Relaxed structures: SiN2

In SiN2, one Si atom in 16 was replaced by Na, Nb or W. All runs used one cell of 48 atoms, in which the atoms and the lattice relaxed.

SiN2 (Pa-3), relaxed in r2SCAN+D3(BJ)-ATM:
{"group": "Pa-3", "cell": {"a": 4.431}, "sites": [["N", "8c", 0.0958, 0.0958, 0.0958], ["Si", "4b", 0, 0, 0.5]]}

Na substituting for Si in SiN2 (Pa-3), 1 in 16, relaxed in r2SCAN:
{"group": "R-3", "cell": {"a": 12.669, "c": 7.754}, "sites": [["N", "6c", 0, 0, 0.404], ["N", "18f", 0.0001, 0.5, 0.5954], ["N", "18f", 0.0209, 0.8709, 0.1486], ["N", "18f", 0.0229, 0.3857, 0.1324], ["N", "18f", 0.0336, 0.8145, 0.4716], ["N", "18f", 0.0541, 0.1991, 0.1988], ["Na", "3a", 0, 0, 0], ["Si", "9e", 0, 0.5, 0], ["Si", "18f", 0.0005, 0.2502, 0.9981], ["Si", "18f", 0.0818, 0.1665, 0.6678]]}

Na substituting for Si in SiN2 (Pa-3), 1 in 16, relaxed in PBEsol:
{"group": "R-3", "cell": {"a": 12.673, "c": 7.754}, "sites": [["N", "6c", 0, 0, 0.4051], ["N", "18f", 0.0001, 0.4999, 0.5945], ["N", "18f", 0.0214, 0.8712, 0.1486], ["N", "18f", 0.0234, 0.386, 0.133], ["N", "18f", 0.0332, 0.8139, 0.4717], ["N", "18f", 0.0545, 0.199, 0.1987], ["Na", "3a", 0, 0, 0], ["Si", "9e", 0, 0.5, 0], ["Si", "18f", 0.0005, 0.2502, 0.9982], ["Si", "18f", 0.0819, 0.1664, 0.6679]]}

Na substituting for Si in SiN2 (Pa-3), 1 in 16, relaxed in r2SCAN+D3(BJ)-ATM:
{"group": "R-3", "cell": {"a": 12.642, "c": 7.738}, "sites": [["N", "6c", 0, 0, 0.404], ["N", "18f", 0.0001, 0.5, 0.5954], ["N", "18f", 0.0208, 0.8709, 0.1485], ["N", "18f", 0.0228, 0.3857, 0.1324], ["N", "18f", 0.0337, 0.8145, 0.4715], ["N", "18f", 0.054, 0.1991, 0.1988], ["Na", "3a", 0, 0, 0], ["Si", "9e", 0, 0.5, 0], ["Si", "18f", 0.0005, 0.2502, 0.9982], ["Si", "18f", 0.0818, 0.1664, 0.6678]]}

Nb substituting for Si in SiN2 (Pa-3), 1 in 16, spin-polarized, relaxed in r2SCAN:
48
Lattice="4.4655 4.4935 4.479 -4.4512 4.4859 -4.4855 -4.4757 4.4793 4.5036" pbc="T T T"
N -2.667 6.298 -2.678
Si -2.227 4.495 -2.186
N -1.811 2.679 -1.822
N -1.805 7.157 -1.82
N -2.666 4.934 -0.407
N -4.056 7.165 -0.426
Si -0.002 4.483 -0.002
Si -2.244 6.74 0.007
Nb -8.713 8.935 0.103
N -1.821 4.065 0.429
N -0.438 6.248 0.427
N -4.905 6.321 0.437
N -1.869 8.528 0.443
N -6.324 8.557 0.426
N -0.474 1.931 0.458
N 0.444 4.064 1.817
N -2.668 6.312 1.817
N 1.795 6.321 1.8
N -4.06 8.541 1.822
N 0.437 8.495 2.027
Si -2.209 4.5 2.208
Si -4.486 6.732 2.244
Si -2.244 8.972 2.244
Si -4.474 11.189 2.243
Si -0.019 2.268 2.254
Si 0 6.711 2.283
N -1.831 2.674 2.684
N -0.412 4.908 2.66
N -1.808 7.174 2.665
N -4.915 9.388 2.673
N -0.444 9.409 2.745
N -2.465 5.035 3.95
N -4.051 11.487 4.015
N 1.78 4.919 4.061
N 0.419 7.143 4.086
N -4.058 7.195 4.07
N -2.665 9.391 4.066
Si 0.006 4.49 4.489
Si 2.22 6.746 4.493
Si -2.208 6.775 4.486
Si -0.011 8.983 4.51
Si -2.236 11.181 4.474
N -0.43 6.301 4.943
N -1.816 8.544 4.923
N 1.795 6.302 6.3
N 0.415 8.552 6.287
Si -2.242 8.975 6.737
N -0.473 9.433 7.078

Nb substituting for Si in SiN2 (Pa-3), 1 in 16, spin-polarized, relaxed in PBEsol:
48
Lattice="4.4645 4.497 4.4793 -4.4454 4.4816 -4.4829 -4.4721 4.478 4.5061" pbc="T T T"
Si -2.226 4.496 -2.186
N -1.814 2.674 -1.827
N -1.804 7.151 -1.821
N -2.659 4.927 -0.401
N -4.055 7.158 -0.417
Si -0.001 4.48 -0.001
Si -2.238 6.739 0.01
Nb -8.687 8.918 0.112
N -0.462 1.921 0.449
N -1.821 4.064 0.425
N -0.435 6.246 0.426
N -4.896 6.324 0.439
N -1.854 8.535 0.438
N -6.331 8.56 0.425
N 1.788 1.82 1.813
N 0.442 4.067 1.823
N -2.66 6.316 1.824
N 1.8 6.328 1.804
N -4.058 8.543 1.828
N 0.43 8.506 2.036
Si -2.207 4.497 2.208
Si -4.479 6.728 2.25
Si -2.238 8.973 2.246
Si -4.467 11.187 2.247
Si -0.019 2.265 2.254
Si 0.001 6.712 2.283
N -1.835 2.671 2.681
N -0.406 4.902 2.657
N -1.808 7.17 2.662
N -4.904 9.382 2.671
N -0.44 9.408 2.752
N -2.455 5.036 3.953
N -4.057 11.481 4.025
N 1.788 4.917 4.065
N 0.417 7.141 4.09
N -4.057 7.189 4.077
N -2.658 9.388 4.074
Si 0.01 4.492 4.489
Si 2.223 6.746 4.493
Si -2.207 6.778 4.489
Si -0.008 8.984 4.516
Si -2.233 11.182 4.478
N -0.424 6.306 4.94
N -1.817 8.55 4.925
N 1.8 6.31 6.305
N 0.414 8.557 6.295
Si -2.236 8.975 6.742
N -0.461 9.427 7.087

Nb substituting for Si in SiN2 (Pa-3), 1 in 16, spin-polarized, relaxed in r2SCAN+D3(BJ)-ATM:
48
Lattice="4.4563 4.4844 4.4698 -4.442 4.4767 -4.4763 -4.4667 4.4702 4.4945" pbc="T T T"
N -2.662 6.285 -2.673
Si -2.222 4.486 -2.182
N -1.807 2.674 -1.818
N -1.801 7.143 -1.816
N -2.661 4.924 -0.406
N -4.048 7.15 -0.426
Si -0.002 4.474 -0.002
Si -2.24 6.726 0.007
Nb -8.695 8.918 0.104
N -1.817 4.056 0.428
N -0.438 6.235 0.427
N -4.896 6.308 0.436
N -6.311 8.54 0.426
N -1.865 8.511 0.442
N -0.474 1.927 0.457
N 0.444 4.055 1.813
N -2.663 6.298 1.813
N 1.791 6.308 1.796
N -4.052 8.523 1.818
N 0.437 8.477 2.024
Si -0.02 2.263 2.25
Si -2.205 4.49 2.203
Si -4.477 6.718 2.24
Si -2.24 8.954 2.239
Si -4.464 11.166 2.238
Si 0 6.697 2.278
N -1.827 2.669 2.678
N -0.411 4.898 2.654
N -1.804 7.16 2.66
N -4.905 9.369 2.668
N -0.444 9.39 2.74
N -2.459 5.025 3.941
N -4.042 11.463 4.007
N 1.777 4.91 4.052
N 0.418 7.129 4.077
N -4.049 7.18 4.062
N -2.66 9.372 4.058
Si 0.005 4.481 4.48
Si 2.215 6.732 4.484
Si -2.204 6.761 4.477
Si -0.011 8.965 4.501
Si -2.232 11.158 4.465
N -0.429 6.288 4.933
N -1.812 8.526 4.913
N 1.791 6.289 6.287
N 0.415 8.534 6.274
Si -2.238 8.957 6.723
N -0.473 9.414 7.064

Nb substituting for Si in SiN2 (Pa-3), 1 in 16, spin-polarized, relaxed in HSE06:
48
Lattice="4.4459 4.4746 4.4597 -4.4317 4.466 -4.4653 -4.4555 4.4605 4.4835" pbc="T T T"
Si -2.217 4.475 -2.177
N -1.807 2.663 -1.818
N -1.801 7.122 -1.815
N -2.65 4.908 -0.401
N -4.042 7.13 -0.419
Si -0.002 4.463 -0.002
Si -2.235 6.71 0.007
Nb -8.683 8.895 0.101
N -1.816 4.051 0.423
N -0.432 6.224 0.422
N -4.879 6.298 0.431
N -6.3 8.524 0.421
N -1.866 8.496 0.437
N -0.465 1.926 0.452
N 1.782 1.81 1.805
N 0.438 4.05 1.814
N -2.651 6.289 1.814
N 1.792 6.299 1.797
N -4.045 8.509 1.819
N 0.432 8.466 2.021
Si -0.019 2.259 2.245
Si -2.2 4.48 2.198
Si -4.465 6.703 2.235
Si -2.235 8.934 2.235
Si -4.453 11.141 2.233
Si 0 6.682 2.273
N -0.407 4.883 2.645
N -1.804 7.139 2.649
N -1.827 2.659 2.668
N -4.888 9.344 2.658
N -0.438 9.366 2.73
N -2.454 5.008 3.939
N 1.775 4.895 4.046
N -4.035 11.432 4.004
N 0.414 7.11 4.071
N -4.043 7.161 4.057
N -2.648 9.347 4.053
Si 0.005 4.471 4.47
Si -2.199 6.746 4.467
Si 2.21 6.717 4.473
Si -0.01 8.945 4.491
Si -2.226 11.133 4.455
N -0.424 6.278 4.916
N -1.811 8.512 4.898
N 1.792 6.28 6.277
N 0.411 8.519 6.263
Si -2.232 8.937 6.707
N -0.465 9.388 7.044

W substituting for Si in SiN2 (Pa-3), 1 in 16, spin-polarized, relaxed in r2SCAN:
{"group": "R-3", "cell": {"a": 12.678, "c": 7.765}, "sites": [["N", "6c", 0, 0, 0.4045], ["N", "18f", 0.0008, 0.5004, 0.5955], ["N", "18f", 0.0205, 0.3848, 0.1351], ["N", "18f", 0.0207, 0.8774, 0.1449], ["N", "18f", 0.0322, 0.814, 0.4695], ["N", "18f", 0.053, 0.2018, 0.2016], ["Si", "9e", 0, 0.5, 0], ["Si", "18f", 0.0004, 0.252, 0.9992], ["Si", "18f", 0.0835, 0.1681, 0.6638], ["W", "3a", 0, 0, 0]]}

W substituting for Si in SiN2 (Pa-3), 1 in 16, spin-polarized, relaxed in PBEsol:
{"group": "R-3", "cell": {"a": 12.675, "c": 7.768}, "sites": [["N", "6c", 0, 0, 0.4055], ["N", "18f", 0.0008, 0.5005, 0.5945], ["N", "18f", 0.021, 0.3851, 0.1356], ["N", "18f", 0.0216, 0.8785, 0.145], ["N", "18f", 0.0318, 0.8133, 0.4697], ["N", "18f", 0.0532, 0.2016, 0.2015], ["Si", "9e", 0, 0.5, 0], ["Si", "18f", 0.0003, 0.2519, 0.9995], ["Si", "18f", 0.0835, 0.168, 0.6639], ["W", "3a", 0, 0, 0]]}

W substituting for Si in SiN2 (Pa-3), 1 in 16, spin-polarized, relaxed in r2SCAN+D3(BJ)-ATM:
{"group": "R-3", "cell": {"a": 12.653, "c": 7.75}, "sites": [["N", "6c", 0, 0, 0.4044], ["N", "18f", 0.0008, 0.5005, 0.5955], ["N", "18f", 0.0205, 0.3848, 0.1351], ["N", "18f", 0.0207, 0.8774, 0.1449], ["N", "18f", 0.0323, 0.814, 0.4694], ["N", "18f", 0.0529, 0.2018, 0.2016], ["Si", "9e", 0, 0.5, 0], ["Si", "18f", 0.0003, 0.252, 0.9993], ["Si", "18f", 0.0835, 0.1681, 0.6638], ["W", "3a", 0, 0, 0]]}

W substituting for Si in SiN2 (Pa-3), 1 in 16, spin-polarized, relaxed in HSE06:
{"group": "R-3", "cell": {"a": 12.623, "c": 7.733}, "sites": [["N", "6c", 0, 0, 0.4055], ["N", "18f", 0.0008, 0.5004, 0.5945], ["N", "18f", 0.0211, 0.3851, 0.1354], ["N", "18f", 0.0215, 0.8778, 0.1454], ["N", "18f", 0.0319, 0.8134, 0.4697], ["N", "18f", 0.0532, 0.2015, 0.2013], ["Si", "9e", 0, 0.5, 0], ["Si", "18f", 0.0003, 0.252, 0.9993], ["Si", "18f", 0.0835, 0.1681, 0.6638], ["W", "3a", 0, 0, 0]]}
